Relaxed structures: Sc5TiIn6

Films of Sc5TiIn6 with (001) faces were cut to different thicknesses. Each has the bulk's composition, and bare surfaces. Indices refer to the conventional cell of the ordered crystal (Immm). On the tetragonal axes of the simpler crystal in which Sc and Ti aren't told apart, (001) is of the type {110}. The in-plane lattice was held at the bulk's, and all atoms relaxed.

Sc5TiIn6 (Immm), spin-polarized, relaxed in PBEsol:
{"group": "Immm", "cell": {"a": 4.433, "b": 8.591, "c": 13.266}, "sites": [["In", "4h", 0, 0.2493, 0.5], ["In", "8l", 0, 0.2506, 0.1654], ["Sc", "2a", 0, 0, 0], ["Sc", "4i", 0, 0, 0.3393], ["Sc", "4j", 0, 0.5, 0.3319], ["Ti", "2d", 0, 0.5, 0]]}

The (001) surface of Sc5TiIn6 (Immm), 6.6 Å film, spin-polarized, relaxed in r2SCAN:
12
Lattice="4.4606 0 0 0 8.766 0 0 0 17.4589" pbc="T T F"
Sc 0 4.383 6.448
In 2.23 2.19 6.52
In 2.23 6.576 6.52
Sc 0 0 6.609
Ti 2.23 0 8.729
In 0 2.201 8.729
Sc 2.23 4.383 8.729
In 0 6.565 8.729
Sc 0 0 10.85
In 2.23 2.19 10.939
In 2.23 6.576 10.939
Sc 0 4.383 11.011

The (001) surface of Sc5TiIn6 (Immm), 6.6 Å film, spin-polarized, relaxed in PBEsol:
12
Lattice="4.4336 0 0 0 8.5905 0 0 0 17.4589" pbc="T T F"
In 2.217 2.138 6.525
Sc 0 4.295 6.454
In 2.217 6.453 6.525
Sc 0 0 6.591
Ti 2.217 0 8.729
In 0 2.143 8.729
Sc 2.217 4.295 8.729
In 0 6.448 8.729
Sc 0 0 10.868
In 2.217 2.138 10.933
In 2.217 6.453 10.933
Sc 0 4.295 11.005

The (001) surface of Sc5TiIn6 (Immm), 13.3 Å film, spin-polarized, relaxed in r2SCAN:
24
Lattice="4.4606 0 0 0 8.766 0 0 0 24.0909" pbc="T T F"
Sc 0 4.383 6.405
In 2.23 2.18 6.474
In 2.23 6.586 6.474
Sc 0 0 6.566
In 0 2.2 8.636
In 0 6.566 8.636
Ti 2.23 0 8.728
Sc 2.23 4.383 8.714
Sc 0 0 10.832
In 2.23 2.195 10.93
In 2.23 6.571 10.93
Sc 0 4.383 10.954
Sc 2.23 0 13.137
In 0 2.188 13.161
In 0 6.578 13.161
Sc 2.23 4.383 13.259
Sc 0 0 15.377
Ti 0 4.383 15.363
In 2.23 2.183 15.455
In 2.23 6.583 15.455
Sc 2.23 4.383 17.525
In 0 2.203 17.617
In 0 6.563 17.617
Sc 2.23 0 17.686

The (001) surface of Sc5TiIn6 (Immm), 13.3 Å film, spin-polarized, relaxed in PBEsol:
24
Lattice="4.4336 0 0 0 8.5905 0 0 0 24.0909" pbc="T T F"
Sc 0 4.295 6.44
In 2.217 2.131 6.514
In 2.217 6.46 6.514
Sc 0 0 6.594
In 0 2.145 8.67
Sc 2.217 4.295 8.73
In 0 6.446 8.67
Ti 2.217 0 8.761
Sc 0 0 10.853
In 2.217 2.148 10.935
In 2.217 6.443 10.935
Sc 0 4.295 10.956
Sc 2.217 0 13.135
In 0 2.148 13.156
Sc 2.217 4.295 13.238
In 0 6.443 13.156
Ti 0 4.295 15.33
Sc 0 0 15.361
In 2.217 2.15 15.421
In 2.217 6.44 15.421
Sc 2.217 4.295 17.497
In 0 2.165 17.577
In 0 6.426 17.577
Sc 2.217 0 17.651

The (001) surface of Sc5TiIn6 (Immm), 19.9 Å film, spin-polarized, relaxed in r2SCAN:
36
Lattice="4.4606 0 0 0 8.766 0 0 0 30.7229" pbc="T T F"
Sc 0 4.383 6.387
In 2.23 2.178 6.463
In 2.23 6.588 6.463
Sc 0 0 6.55
In 0 2.199 8.619
In 0 6.567 8.619
Ti 2.23 0 8.711
Sc 2.23 4.383 8.696
Sc 0 0 10.814
In 2.23 2.195 10.905
Sc 0 4.383 10.924
In 2.23 6.571 10.905
Sc 2.23 0 13.114
In 0 2.193 13.141
In 0 6.573 13.141
Sc 2.23 4.383 13.227
Sc 0 0 15.361
In 2.23 2.187 15.361
Ti 0 4.383 15.361
In 2.23 6.579 15.361
Sc 2.23 4.383 17.496
Sc 2.23 0 17.609
In 0 2.193 17.582
In 0 6.573 17.582
In 2.23 2.195 19.817
Sc 0 4.383 19.799
In 2.23 6.571 19.817
Sc 0 0 19.909
Ti 2.23 0 22.012
Sc 2.23 4.383 22.027
In 0 2.199 22.104
In 0 6.567 22.104
Sc 0 0 24.173
In 2.23 2.178 24.26
Sc 0 4.383 24.336
In 2.23 6.588 24.26

The (001) surface of Sc5TiIn6 (Immm), 19.9 Å film, spin-polarized, relaxed in PBEsol:
36
Lattice="4.4336 0 0 0 8.5905 0 0 0 30.7229" pbc="T T F"
Sc 0 4.295 6.431
In 2.217 2.13 6.51
In 2.217 6.461 6.51
Sc 0 0 6.588
In 0 2.144 8.67
Sc 2.217 4.295 8.723
In 0 6.446 8.67
Ti 2.217 0 8.76
Sc 0 0 10.856
In 2.217 2.15 10.923
Sc 0 4.295 10.948
In 2.217 6.441 10.923
Sc 2.217 0 13.124
In 0 2.154 13.16
Sc 2.217 4.295 13.236
In 0 6.436 13.16
Sc 0 0 15.361
In 2.217 2.15 15.361
Ti 0 4.295 15.361
In 2.217 6.44 15.361
Sc 2.217 4.295 17.487
Sc 2.217 0 17.598
In 0 2.154 17.563
In 0 6.436 17.563
In 2.217 2.15 19.8
Sc 0 4.295 19.775
In 2.217 6.441 19.8
Sc 0 0 19.867
Ti 2.217 0 21.963
Sc 2.217 4.295 22
In 0 2.144 22.053
In 0 6.446 22.053
Sc 0 0 24.135
In 2.217 2.13 24.213
In 2.217 6.461 24.213
Sc 0 4.295 24.292
